Relaxed structures: GeTe

Sheets with different numbers of (010) layers were taken from layered GeTe, stacked as in the bulk. Each sheet stands free in vacuum, and its atoms and in-plane lattice relaxed.

GeTe (Ibam), relaxed in rev-vdW-DF2 (Quantum ESPRESSO):
{"group": "Ibam", "cell": {"a": 10.49, "b": 13.513, "c": 4.039}, "sites": [["Ge", "8j", 0.1038, 0.2514, 0], ["Te", "8j", 0.1785, 0.1234, 0.5]]}

A sheet of GeTe (Ibam), 1 layer, relaxed in rev-vdW-DF2 (Quantum ESPRESSO):
8
Lattice="10.4174 0 0 0 4.0095 0 0 0 16.4622" pbc="T T F"
Te 8.461 0 6.473
Te 1.956 2.005 6.473
Ge 1.083 0 8.168
Ge 9.334 2.005 8.168
Ge 6.292 0 8.295
Ge 4.126 2.005 8.295
Te 3.253 0 9.99
Te 7.165 2.005 9.99

A sheet of GeTe (Ibam), 2 layers, relaxed in rev-vdW-DF2 (Quantum ESPRESSO):
16
Lattice="10.4251 0 0 0 4.0222 0 0 0 23.2287" pbc="T T F"
Te 8.493 0 6.42
Te 1.932 2.011 6.42
Ge 1.09 0 8.126
Ge 9.335 2.011 8.126
Ge 6.289 0 8.201
Ge 4.136 2.011 8.201
Te 3.298 0 9.914
Te 7.127 2.011 9.914
Te 7.127 0 13.314
Te 3.298 2.011 13.314
Ge 4.136 0 15.028
Ge 6.289 2.011 15.028
Ge 9.335 0 15.102
Ge 1.09 2.011 15.102
Te 1.932 0 16.808
Te 8.493 2.011 16.808
